Re2WS4Te2 (P3m1)

This crystal was built from Ta2MoS4Te2 (P3m1) by replacing Mo by W, then replacing Ta by Re.

Structure relaxed by rev-vdW-DF2 in the program VASP.

Computing times, on virtual CPUs of a shared Intel Xeon server
Method | k-points | One run
rev-vdW-DF2 (VASP) | 10×10×2 | not given
r2SCAN+D3(BJ) (GPAW) | 10×10×2 | 3.6 min on 4 CPUs
r2SCAN-L (VASP) | 10×10×2 | not given
One run is the wall time to compute the 9-atom cell from scratch, at fixed geometry with those k-points, plus any analysis of its bands, orbitals and charges, which differs between methods.

A machine-learned potential finds that this structure, once disturbed, distorts and gains at least 48 meV per atom. The formation energy's elemental references include the S8 molecule. The density of states is a broadened average over interpolated bands, and can be 20% or more from the value at the Fermi level itself.

Formation energy (eV/atom): rev-vdW-DF2 gives −0.230
Volume per atom (Å³): rev-vdW-DF2 gives 21.23
Density of states at E_F (states/eV per atom): rev-vdW-DF2 gives 0.45

It has no band gap in rev-vdW-DF2, and the states at the Fermi level are mainly Re d.

The crystal is trigonal (P3m1). Its primitive cell in extended XYZ format, in Å:
9
Lattice="3.363 0 0 -1.6815 2.9124 0 0 0 19.5082" pbc="T T T"
S 0 0 4.58
S 0 0 7.445
S 0 1.942 1.607
S 0 1.942 18.252
W 0 0 12.512
Te 0 1.942 10.616
Te 0 1.942 14.406
Re 0 0 0.174
Re 0 1.942 6.011